Relaxed structures: Hf5TaAg2

A uniaxial stress strained Hf5TaAg2 along [001]. Positive strain is tensile. The atoms and the rest of the lattice relaxed, so that the only stress is the imposed one.

Hf5TaAg2 (P-4m2), relaxed in HSE06:
{"group": "P-4m2", "cell": {"a": 5.463, "c": 5.424}, "sites": [["Ag", "2g", 0, 0.5, 0.2515], ["Hf", "1c", 0.5, 0.5, 0.5], ["Hf", "4j", 0, 0.2527, 0.7566], ["Ta", "1b", 0.5, 0.5, 0]]}

Hf5TaAg2 (P-4m2), -2.4% uniaxial strain along [001], relaxed in r2SCAN:
{"group": "P-4m2", "cell": {"a": 5.464, "c": 5.272}, "sites": [["Ag", "2g", 0, 0.5, 0.2529], ["Hf", "1c", 0.5, 0.5, 0.5], ["Hf", "4j", 0, 0.2517, 0.7553], ["Ta", "1b", 0.5, 0.5, 0]]}

Hf5TaAg2 (P-4m2), -2.4% uniaxial strain along [001], relaxed in PBEsol:
{"group": "P-4m2", "cell": {"a": 5.412, "c": 5.229}, "sites": [["Ag", "2g", 0, 0.5, 0.2528], ["Hf", "1c", 0.5, 0.5, 0.5], ["Hf", "4j", 0, 0.2516, 0.755], ["Ta", "1b", 0.5, 0.5, 0]]}

Hf5TaAg2 (P-4m2), -2.4% uniaxial strain along [001], relaxed in HSE06:
{"group": "P-4m2", "cell": {"a": 5.494, "c": 5.294}, "sites": [["Ag", "2g", 0, 0.5, 0.2516], ["Hf", "1c", 0.5, 0.5, 0.5], ["Hf", "4j", 0, 0.252, 0.7552], ["Ta", "1b", 0.5, 0.5, 0]]}

Hf5TaAg2 (P-4m2), -1.2% uniaxial strain along [001], relaxed in r2SCAN:
{"group": "P-4m2", "cell": {"a": 5.448, "c": 5.337}, "sites": [["Ag", "2g", 0, 0.5, 0.2529], ["Hf", "1c", 0.5, 0.5, 0.5], ["Hf", "4j", 0, 0.2519, 0.7558], ["Ta", "1b", 0.5, 0.5, 0]]}

Hf5TaAg2 (P-4m2), -1.2% uniaxial strain along [001], relaxed in PBEsol:
{"group": "P-4m2", "cell": {"a": 5.396, "c": 5.293}, "sites": [["Ag", "2g", 0, 0.5, 0.2527], ["Hf", "1c", 0.5, 0.5, 0.5], ["Hf", "4j", 0, 0.2518, 0.7555], ["Ta", "1b", 0.5, 0.5, 0]]}

Hf5TaAg2 (P-4m2), -1.2% uniaxial strain along [001], relaxed in HSE06:
{"group": "P-4m2", "cell": {"a": 5.478, "c": 5.359}, "sites": [["Ag", "2g", 0, 0.5, 0.2515], ["Hf", "1c", 0.5, 0.5, 0.5], ["Hf", "4j", 0, 0.2523, 0.7558], ["Ta", "1b", 0.5, 0.5, 0]]}

Hf5TaAg2 (P-4m2), +1.2% uniaxial strain along [001], relaxed in r2SCAN:
{"group": "P-4m2", "cell": {"a": 5.419, "c": 5.466}, "sites": [["Ag", "2g", 0, 0.5, 0.2529], ["Hf", "1c", 0.5, 0.5, 0.5], ["Hf", "4j", 0, 0.2524, 0.7571], ["Ta", "1b", 0.5, 0.5, 0]]}

Hf5TaAg2 (P-4m2), +1.2% uniaxial strain along [001], relaxed in PBEsol:
{"group": "P-4m2", "cell": {"a": 5.368, "c": 5.422}, "sites": [["Ag", "2g", 0, 0.5, 0.2528], ["Hf", "1c", 0.5, 0.5, 0.5], ["Hf", "4j", 0, 0.2521, 0.7567], ["Ta", "1b", 0.5, 0.5, 0]]}

Hf5TaAg2 (P-4m2), +1.2% uniaxial strain along [001], relaxed in HSE06:
{"group": "P-4m2", "cell": {"a": 5.449, "c": 5.489}, "sites": [["Ag", "2g", 0, 0.5, 0.2515], ["Hf", "1c", 0.5, 0.5, 0.5], ["Hf", "4j", 0, 0.253, 0.7575], ["Ta", "1b", 0.5, 0.5, 0]]}

Hf5TaAg2 (P-4m2), +2.4% uniaxial strain along [001], relaxed in r2SCAN:
{"group": "P-4m2", "cell": {"a": 5.405, "c": 5.531}, "sites": [["Ag", "2g", 0, 0.5, 0.253], ["Hf", "1c", 0.5, 0.5, 0.5], ["Hf", "4j", 0, 0.2526, 0.758], ["Ta", "1b", 0.5, 0.5, 0]]}

Hf5TaAg2 (P-4m2), +2.4% uniaxial strain along [001], relaxed in PBEsol:
{"group": "P-4m2", "cell": {"a": 5.355, "c": 5.486}, "sites": [["Ag", "2g", 0, 0.5, 0.2528], ["Hf", "1c", 0.5, 0.5, 0.5], ["Hf", "4j", 0, 0.2523, 0.7575], ["Ta", "1b", 0.5, 0.5, 0]]}

Hf5TaAg2 (P-4m2), +2.4% uniaxial strain along [001], relaxed in HSE06:
{"group": "P-4m2", "cell": {"a": 5.435, "c": 5.554}, "sites": [["Ag", "2g", 0, 0.5, 0.2516], ["Hf", "1c", 0.5, 0.5, 0.5], ["Hf", "4j", 0, 0.2532, 0.7587], ["Ta", "1b", 0.5, 0.5, 0]]}

Hf5TaAg2 (P-4m2), +2.4% uniaxial strain along [001], other dimensions held, relaxed in r2SCAN:
{"group": "P-4m2", "cell": {"a": 5.433, "c": 5.531}, "sites": [["Ag", "2g", 0, 0.5, 0.2529], ["Hf", "1c", 0.5, 0.5, 0.5], ["Hf", "4j", 0, 0.2526, 0.7579], ["Ta", "1b", 0.5, 0.5, 0]]}

Hf5TaAg2 (P-4m2), +2.4% uniaxial strain along [001], other dimensions held, relaxed in PBEsol:
{"group": "P-4m2", "cell": {"a": 5.382, "c": 5.486}, "sites": [["Ag", "2g", 0, 0.5, 0.2527], ["Hf", "1c", 0.5, 0.5, 0.5], ["Hf", "4j", 0, 0.2522, 0.7574], ["Ta", "1b", 0.5, 0.5, 0]]}

Hf5TaAg2 (P-4m2), +2.4% uniaxial strain along [001], other dimensions held, relaxed in HSE06:
{"group": "P-4m2", "cell": {"a": 5.463, "c": 5.554}, "sites": [["Ag", "2g", 0, 0.5, 0.2514], ["Hf", "1c", 0.5, 0.5, 0.5], ["Hf", "4j", 0, 0.2532, 0.7585], ["Ta", "1b", 0.5, 0.5, 0]]}
